Crystal record: PbSi3Ge4 (P3m1)

This crystal was modelled from SnSi3Ge4 (P3m1; itself made from Ge by substitution) by replacing Sn by Pb.

How was it computed?
We optimised the atoms and lattice with plane-wave PBEsol in VASP, keeping the symmetry. For comparison we relaxed it with the machine-learned potential SevenNet-0.

Computing times, on virtual CPUs of a shared server
Method | k-points | One run
PBEsol (VASP) | 9×9×1 | 2.5 min on 4 CPUs
SevenNet-0 | n/a | under 1 s on 1 CPU
One run is the wall time to compute the 16-atom cell from scratch, at fixed geometry with those k-points, plus any analysis of its bands, orbitals and charges, which differs between methods.

The density of states is a broadened average over interpolated bands, and can be 20% or more from the value at the Fermi level itself.

Where are the atoms?
data_PbSi3Ge4
_symmetry_space_group_name_H-M 'P3m1'
_symmetry_Int_Tables_number 156
_cell_length_a 4.01
_cell_length_b 4.01
_cell_length_c 26.883
_cell_angle_alpha 90
_cell_angle_beta 90
_cell_angle_gamma 120
loop_
_atom_site_label
_atom_site_fract_x
_atom_site_fract_y
_atom_site_fract_z
Si1 0 0 0.4569
Si2 0.6667 0.3333 0.3387
Si3 0.3333 0.6667 0.0744
Si4 0 0 0.9569
Si5 0.3333 0.6667 0.6627
Si6 0.3333 0.6667 0.5745
Ge1 0 0 0.311
Ge2 0 0 0.0462
Ge3 0.3333 0.6667 0.1634
Ge4 0.6667 0.3333 0.4289
Ge5 0 0 0.6911
Ge6 0 0 0.7819
Ge7 0 0 0.5461
Ge8 0.6667 0.3333 0.9294
Pb1 0 0 0.2099
Pb2 0.6667 0.3333 0.828

What does the calculation predict?
Method | Formation energy (eV/atom) | Volume per atom (Å³) | Density of states within 0.4 eV of E_F (states/eV per atom)
PBEsol | 0.155 | 23.40 | 0.16
SevenNet-0 | 0.098 | 24.68 | n/a

It has no band gap in PBEsol. The tight-binding model GFN1-xTB has no result, as it failed a test of convergence.

What is known of its stability?
At 0 K, SevenNet-0 finds a vibration that is very soft or unstable. In PBEsol it is unstable against its elements.